Relaxed structures: Au2InGa2

Films of Au2InGa2 with (0001) faces were cut to different thicknesses. Each has the bulk's composition, and bare surfaces. Indices refer to the conventional cell of the ordered crystal (P63/mmc). The in-plane lattice was held at the bulk's, and all atoms relaxed.

Au2InGa2 (P63/mmc), relaxed in PBE:
{"group": "P6_3/mmc", "cell": {"a": 4.3, "c": 13.165}, "sites": [["Au", "4f", "1/3", "2/3", 0.1376], ["Ga", "4f", "1/3", "2/3", 0.5648], ["In", "2b", 0, 0, 0.25]]}

The (0001) surface of Au2InGa2 (P63/mmc), 6.6 Å film, relaxed in PBE:
5
Lattice="4.2998 0 0 -2.1499 3.7237 0 0 0 17.8757" pbc="T T F"
Ga 0 2.482 6.783
Au 2.15 1.241 7.435
In 0 0 8.938
Au 2.15 1.241 10.441
Ga 0 2.482 11.092

The (0001) surface of Au2InGa2 (P63/mmc), 13.2 Å film, relaxed in PBE:
10
Lattice="4.2998 0 0 -2.1499 3.7237 0 0 0 24.4582" pbc="T T F"
Ga 0 2.482 6.752
Au 2.15 1.241 7.463
In 0 0 9.008
Au 2.15 1.241 10.464
Ga 0 2.482 11.332
Ga 2.15 1.241 13.126
Au 0 2.482 13.994
In 0 0 15.451
Au 0 2.482 16.995
Ga 2.15 1.241 17.706

The (0001) surface of Au2InGa2 (P63/mmc), 19.7 Å film, relaxed in PBE:
15
Lattice="4.2998 0 0 -2.1499 3.7237 0 0 0 31.0408" pbc="T T F"
Ga 0 2.482 6.727
Au 2.15 1.241 7.46
In 0 0 9.026
Au 2.15 1.241 10.457
Ga 0 2.482 11.378
Ga 2.15 1.241 13.1
Au 0 2.482 14.039
In 0 0 15.52
Au 0 2.482 17.002
Ga 2.15 1.241 17.941
Ga 0 2.482 19.663
Au 2.15 1.241 20.584
In 0 0 22.014
Au 2.15 1.241 23.581
Ga 0 2.482 24.314
